Relaxed structures: TaNbAl6

Biaxial strain was applied to TaNbAl6 in the (010) plane. Positive strain is tensile. Indices refer to the conventional cell of the ordered crystal (Cmmm). On the tetragonal axes of the simpler crystal in which Nb and Ta aren't told apart, (010) is of the type {001}. The atoms and the rest of the lattice relaxed, so that the only stress is the imposed one.

TaNbAl6 (Cmmm), -0.75% biaxial strain in the (010) plane, relaxed in PBEsol:
{"group": "Cmmm", "cell": {"a": 5.37, "b": 8.559, "c": 5.37}, "sites": [["Al", "2b", 0, 0.5, 0], ["Al", "2d", 0, 0, 0.5], ["Al", "8m", 0.25, 0.25, 0.2498], ["Nb", "2c", 0, 0.5, 0.5], ["Ta", "2a", 0, 0, 0]]}

TaNbAl6 (Cmmm), -1.5% biaxial strain in the (010) plane, relaxed in PBEsol:
{"group": "Cmmm", "cell": {"a": 5.33, "b": 8.582, "c": 5.329}, "sites": [["Al", "2b", 0, 0.5, 0], ["Al", "2d", 0, 0, 0.5], ["Al", "8m", 0.25, 0.25, 0.2498], ["Nb", "2c", 0, 0.5, 0.5], ["Ta", "2a", 0, 0, 0]]}

TaNbAl6 (Cmmm), -2.25% biaxial strain in the (010) plane, relaxed in PBEsol:
{"group": "Cmmm", "cell": {"a": 5.289, "b": 8.605, "c": 5.289}, "sites": [["Al", "2b", 0, 0.5, 0], ["Al", "2d", 0, 0, 0.5], ["Al", "8m", 0.25, 0.25, 0.2498], ["Nb", "2c", 0, 0.5, 0.5], ["Ta", "2a", 0, 0, 0]]}

TaNbAl6 (Cmmm), -2.25% biaxial strain in the (010) plane, other dimensions held, relaxed in PBEsol:
{"group": "Cmmm", "cell": {"a": 5.289, "b": 8.535, "c": 5.289}, "sites": [["Al", "2b", 0, 0.5, 0], ["Al", "2d", 0, 0, 0.5], ["Al", "8m", 0.25, 0.25, 0.2498], ["Nb", "2c", 0, 0.5, 0.5], ["Ta", "2a", 0, 0, 0]]}
